Rb2GeBr3Cl2I (P1)

This crystal was derived from Cs2GeCl5I (I4mm) by replacing 60% of the Cl by Br in an ordered pattern, then replacing Cs by Rb, then rearranging the Br and I atoms into a pattern of space group P1.

How was it computed?
We optimised the atoms and lattice with plane-wave PBEsol in GPAW. We then ran the hybrid HSE06 (VASP) on the result.

Computing times, on virtual CPUs of a shared AMD EPYC server
Method | k-points | One run
PBEsol (GPAW) | 3×3×2 | 4.9 min on 2 CPUs
r2SCAN (VASP) | 3×3×2 | not given
rMGGAC (VASP) | 3×3×2 | not given
PBE0 (VASP) | 2×2×1 | not given
HSE06 (VASP) | 2×2×1 | not given
One run is the wall time to compute the 18-atom cell from scratch, at fixed geometry with those k-points, plus any analysis of its bands, orbitals and charges, which differs between methods.

Spin-orbit coupling is left out of the properties listed below, though the crystal holds I. The formation energy's elemental references include the Br2 molecule and the I2 molecule. Optical values are for the mean permittivity over polarisations, from direct transitions, broadened by 0.1 eV or more, and lack excitons, local fields and phonons. They have a k-mesh of their own (4×4×4), which can leave them a few per cent off. For HSE06 they come from the transitions of PBEsol, all moved by the difference between the direct gaps, which can jump by a few tenths of an eV where that gap changes its k-point or its bands. In tests on transparent crystals, the index at 589 nm was typically 11% too high in PBEsol and 6% too high in r2SCAN, and 3 or 4% off with the hybrid HSE06.

Where are the atoms?
The crystal is triclinic (P1). Its primitive cell in extended XYZ format, in Å:
18
Lattice="-7.2142 0.0413 0.0179 0.0408 -7.2608 0.0007 0.0718 -0.0952 10.841" pbc="T T T"
Cl 0.084 -7.314 10.466
Cl -3.69 -3.588 5.112
Cl -1.576 -5.687 8.154
Cl -5.6 -2.302 2.741
Br -5.389 -5.473 8.187
Br -2.253 -1.547 2.746
Br -5.361 -1.728 8.168
Br -1.667 -1.846 8.127
Br -7.105 -7.235 5.68
Br -3.664 -3.554 0.186
I -1.479 -5.146 2.731
I -5.239 -5.864 2.709
Ge -7.119 -7.255 8.172
Ge -3.683 -3.569 2.749
Rb -7.114 -3.56 10.705
Rb -3.467 -7.263 5.637
Rb -3.393 -7.298 10.648
Rb -7.063 -3.571 5.614

What does the calculation predict?
Method | Band gap (eV) | Formation energy (eV/atom) | Volume per atom (Å³) | Reflectance at 589 nm (%)
PBEsol | 0.44 | −1.280 | 31.55 | 12.9
HSE06 | 1.10 | n/a | n/a | 12.3

In PBEsol the gap is indirect; the valence edge is mainly I p; the conduction edge is mainly I p and Ge s. PBE0 typically makes a semiconductor's gap 0.5 eV too wide. The hybrid PBE0 in the program VASP disagrees on the band gap, giving 1.71 eV.

What is known of its stability?
At 0 K, PBEsol finds no imaginary vibration at the zone centre.